Relaxed structures: YAsO4

One point defect at a time was put into YAsO4: As interstitial; Y interstitial. The perfect cell has 36 atoms. Its lattice was held, and the atoms relaxed.

A neutral As interstitial in YAsO4 (I41/amd), 36-atom cell, spin-polarized, relaxed in PBEsol (Quantum ESPRESSO):
37
Lattice="-7.0821 0 0 0 -7.0821 0 -3.5411 -3.5411 9.4559" pbc="T T T"
O -2.311 -6.846 0.236
O -4.96 -0.294 0.318
O -2.228 -3.786 1.131
O -4.8 -3.578 1.087
Y -7.084 -3.52 1.585
As -4.955 -1.084 1.877
As -2.345 -6.582 1.984
O -6.812 -5.728 2.02
O -7.467 -1.239 2
O -3.211 -1.164 2.534
O -3.773 -5.765 2.734
As -6.926 -7.052 3.151
Y -3.523 -3.602 3.155
O -8.368 -3.671 3.589
O -5.794 -3.396 3.609
O -8.25 -6.966 4.314
O -5.73 -7.135 4.438
As -7.091 -3.542 4.743
Y -3.49 -7.007 4.783
O -3.48 -2.19 5.077
O -3.591 -4.782 5.162
O -7.21 -2.246 5.846
O -7.009 -4.831 5.871
As -3.569 -3.45 6.24
Y -7.051 -7.089 6.312
O -4.789 -7.115 6.761
O -9.301 -6.931 6.768
O -4.879 -3.402 7.333
O -9.376 -3.502 7.375
As -3.512 -7.017 7.894
Y -7.142 -3.586 7.918
O -7.189 -8.414 8.255
O -6.913 -5.844 8.364
O -3.447 -8.315 9.008
O -3.614 -5.739 9.029
Y -3.615 -10.541 9.31
As -7.037 -7.183 9.425

A neutral Y interstitial in YAsO4 (I41/amd), 36-atom cell, spin-polarized, relaxed in PBEsol (Quantum ESPRESSO):
37
Lattice="-7.0821 0 0 0 -7.0821 0 -3.5411 -3.5411 9.4559" pbc="T T T"
O -4.947 -0.677 0.126
O -2.588 -6.842 0.572
O -2.138 -3.853 1.149
O -4.679 -3.368 1.132
Y -6.912 -3.364 1.459
As -4.174 -7.131 1.606
O -6.828 -5.596 1.698
O -7.214 -1.149 1.965
Y -1.722 -5.942 2.356
O -3.308 -1.153 2.746
O -3.701 -5.6 3.007
As -6.352 -7.125 3.107
Y -3.617 -3.367 3.25
O -8.391 -3.854 3.561
O -5.85 -3.369 3.577
O -7.945 -6.844 4.141
O -5.579 -7.763 4.582
As -7.113 -3.61 4.725
Y -3.499 -7.037 4.822
O -3.754 -4.744 5.248
O -3.328 -2.182 5.208
O -6.853 -4.881 5.849
O -7.362 -2.344 5.846
Y -6.982 -7.173 6.263
As -3.563 -3.453 6.332
O -9.223 -6.814 6.694
O -4.736 -7.147 6.763
O -9.332 -3.608 7.401
O -4.845 -3.275 7.472
As -3.424 -6.991 7.833
Y -7.087 -3.631 7.902
O -7.215 -8.421 8.316
O -6.706 -5.885 8.319
O -10.315 -8.283 8.915
O -3.66 -5.721 8.958
Y -10.567 -10.575 9.344
As -6.956 -7.15 9.44
